Cubic Pd3CuO from first principles

This crystal was derived from Ni3CuO (Pm-3m) by replacing Ni by Pd.

How was it computed?
The geometry is from PBEsol (VASP, 520 eV cutoff) under symmetry constraints. Single-point runs followed with the hybrid HSE06 (VASP). Values from the machine-learned potential PET-OMat-S and r2SCAN (VASP) follow a separate relaxation.

Computing times, on virtual CPUs of a shared Intel Xeon server
Method | k-points | One run
PBEsol (VASP) | 9×9×9 | not given
r2SCAN (VASP) | 9×9×9 | not given
HSE06 (VASP) | 8×8×8 | not given
PET-OMat-S | n/a | under 1 s on 1 CPU
PBEsol+DMFT (w2dynamics) | 16×16×16 | 9.7 min on 8 CPUs
One run is the wall time to compute the 5-atom cell from scratch, at fixed geometry with those k-points, plus any analysis of its bands, orbitals and charges, which differs between methods. HSE06 (VASP) takes its exact exchange from every second k-point along each axis. DMFT's k-points and times are for primitive cells, which can have fewer atoms, and one run covers its bands and all the iterations of its loop.

PBEsol: This metal's shear constants change too much with the k-mesh or smearing to give. HSE06 tends to make a metal's bands too wide and its moments too large, so a GGA is often nearer to measurement. The density of states is a broadened average over interpolated bands, and can be 20% or more from the value at the Fermi level itself.

Where are the atoms?
The crystal is cubic (Pm-3m). Its primitive cell in extended XYZ format, in Å:
5
Lattice="4.0745 0 0 0 4.0745 0 0 0 4.0745" pbc="T T T"
O 2.037 2.037 2.037
Pd 0 2.037 2.037
Pd 2.037 0 2.037
Pd 2.037 2.037 0
Cu 0 0 0

What does the calculation predict?
Formation energy (eV/atom): PBEsol gives 0.083, r2SCAN gives 0.022
Volume per atom (Å³): PBEsol gives 13.53, PET-OMat-S gives 14.21, r2SCAN gives 13.95
Bulk modulus (GPa): PBEsol gives 168, PET-OMat-S gives 134, r2SCAN gives 155
Density of states at E_F (states/eV per atom): PBEsol gives 0.55, HSE06 gives 0.39, r2SCAN gives 0.55
Shear modulus (GPa): PET-OMat-S gives 28
Debye temperature from elasticity (K): PET-OMat-S gives 239
Highest phonon at Γ (cm⁻¹): PET-OMat-S gives 525, r2SCAN gives 571

It has no band gap in PBEsol, and the states at the Fermi level are mainly Pd d. It has none in HSE06 either. Dynamical mean-field theory (PBEsol+DMFT in w2dynamics; U = 5.2 eV and J = 0.7 eV on Pd d; a static U of 8 eV on O p) describes the paramagnet at 600 K. Such results depend on U and J, and some true Mott insulators stay metals. The paramagnet is a Fermi liquid. It has a mass enhancement of 1.2 and no large unscreened d moment.

What is known of its stability?
At 0 K, BEEF-vdW in the program VASP finds no imaginary vibration at the zone centre. In PBEsol it is unstable against its elements.